Magnetic moments of Mn2FeAsO7 (Cm)

The starting structure is that of Mn2VPO7 (Cm), with V replaced by Fe, and P replaced by As.

VASP relaxed the atoms and the lattice in PBE+U, with PBE PAW potentials (O, Mn_pv, Fe_pv, As), a 520 eV cutoff, Gaussian smearing of 0.05 eV, U = 3.9 eV on Mn d, U = 5.3 eV on Fe d and 5×5×5 k-points along the computed cell's own vectors. r2SCAN was run once at that geometry, with no U, from the same starting spins. The spins are collinear and spin–orbit coupling is left out, so no moment has an orbital part. An atom's moment is the part within a sphere round it, so the atoms' moments needn't add up to the cell's. In a test, such moments on V to Ni lay typically 0.2 to 0.4 μB from measured ordered moments. In a test, a search of spin orders like the one below ended with antiparallel spins for three in four known antiferromagnets, and with parallel ones for seven in eight ferromagnets.

Computing times, on virtual CPUs of a shared server
Method | k-points | Work | Runs | Total CPU time
PBE+U (VASP) | 5×5×5 | 1 cell of 11 atoms, relaxed | 6 | 2 h
r2SCAN (VASP) | 5×5×5 | 1 cell of 11 atoms, fixed geometry | 1 | 19 min
A total includes any relaxation, mostly from another method's geometry, and further runs for band edges, spin states, other properties or references, whose cells and meshes can differ.

The PBE+U formation energy is against the pure elements, each relaxed by the same method but with no U on Mn or Fe. It includes the fitted corrections of Wang et al. (2021) that the Materials Project uses: −0.687 eV for each O, −1.668 eV for each Mn and −2.256 eV for each Fe. In a test on known compounds, such values lay typically 0.05 eV per atom from measured enthalpies, and over 0.18 in one case of ten. It doesn't show whether the crystal is stable against other compounds.

The crystal is monoclinic (Cm). Its 11-atom cell in fractional coordinates:
a, b, c = 5.453, 5.453, 5.14 Å; α, β, γ = 94.36°, 94.36°, 111.92°
O 0.1959 0.1959 0.5843
O 0.0542 0.0542 0.039
O 0.6121 0.6121 0.8038
O 0.6767 0.0329 0.4586
O 0.0329 0.6767 0.4586
O 0.5466 0.2097 0.0707
O 0.2097 0.5466 0.0707
Mn 0.3161 0.9464 0.2766
Mn 0.9464 0.3161 0.2766
Fe 0.8708 0.8708 0.6644
As 0.3542 0.3542 0.8966

Spin moments in μB, in the same order of atoms:
PBE+U: 0.09 0.00 0.11 0.05 0.05 −0.02 −0.02 4.03 4.03 4.25 0.05
r2SCAN: 0.13 0.05 0.16 0.14 0.14 0.01 0.01 3.90 3.90 4.04 0.06

Property | Method and value
Net spin moment of the 11-atom cell | PBE+U gives 13.00 μB, r2SCAN gives 13.00 μB
Formation energy | PBE+U gives −1.782 eV/atom
Volume | PBE+U gives 12.77 Å³ per atom

In PBE+U the state given has parallel spins, and a gap at the computed k-points. Its spins started with sizes of 5 μB on Mn and 5 μB on Fe. The crystal was first relaxed from a start with parallel spins, and two other patterns of signs were then tried at that geometry. The first state is the one given. The nearest other had antiparallel spins that cancel, and lay 9 meV per atom of Fe or Mn above it. So small a difference leaves the true order open. The relaxation kept the symmetry of the atoms and their starting spins. Any distortions of under 0.02 Å were then averaged out.